Relaxed structures: Zr2Rh

One point defect at a time was put into Zr2Rh: Rh vacancy; Zr-on-Rh antisite. The perfect cell has 24 atoms. Its lattice was held, and the atoms relaxed.

A neutral Rh vacancy in Zr2Rh (I4/mcm), 24-atom cell, relaxed in r2SCAN:
{"group": "I422", "cell": {"a": 9.182, "c": 11.303}, "sites": [["Rh", "2a", 0, 0, 0], ["Rh", "4c", 0, 0.5, 0], ["Rh", "4d", 0, 0.5, 0.25], ["Rh", "4e", 0, 0, 0.2527], ["Zr", "16k", 0.0837, 0.2481, 0.375], ["Zr", "16k", 0.0853, 0.2524, 0.8756]]}

A neutral Rh vacancy in Zr2Rh (I4/mcm), 24-atom cell, relaxed in PBEsol:
{"group": "I422", "cell": {"a": 9.124, "c": 11.068}, "sites": [["Rh", "2a", 0, 0, 0], ["Rh", "4c", 0, 0.5, 0], ["Rh", "4d", 0, 0.5, 0.25], ["Rh", "4e", 0, 0, 0.2525], ["Zr", "16k", 0.0855, 0.2471, 0.3758], ["Zr", "16k", 0.0876, 0.2522, 0.8754]]}

A neutral Zr-on-Rh antisite in Zr2Rh (I4/mcm), 24-atom cell, relaxed in r2SCAN:
{"group": "I422", "cell": {"a": 9.182, "c": 11.303}, "sites": [["Rh", "2a", 0, 0, 0], ["Rh", "4c", 0, 0.5, 0], ["Rh", "4d", 0, 0.5, 0.25], ["Rh", "4e", 0, 0, 0.2438], ["Zr", "2b", 0, 0, 0.5], ["Zr", "16k", 0.0841, 0.2487, 0.8767], ["Zr", "16k", 0.0875, 0.2593, 0.3714]]}

A neutral Zr-on-Rh antisite in Zr2Rh (I4/mcm), 24-atom cell, relaxed in PBEsol:
{"group": "I422", "cell": {"a": 9.124, "c": 11.068}, "sites": [["Rh", "2a", 0, 0, 0], ["Rh", "4c", 0, 0.5, 0], ["Rh", "4d", 0, 0.5, 0.25], ["Rh", "4e", 0, 0, 0.2431], ["Zr", "2b", 0, 0, 0.5], ["Zr", "16k", 0.0874, 0.2495, 0.877], ["Zr", "16k", 0.0883, 0.258, 0.3708]]}
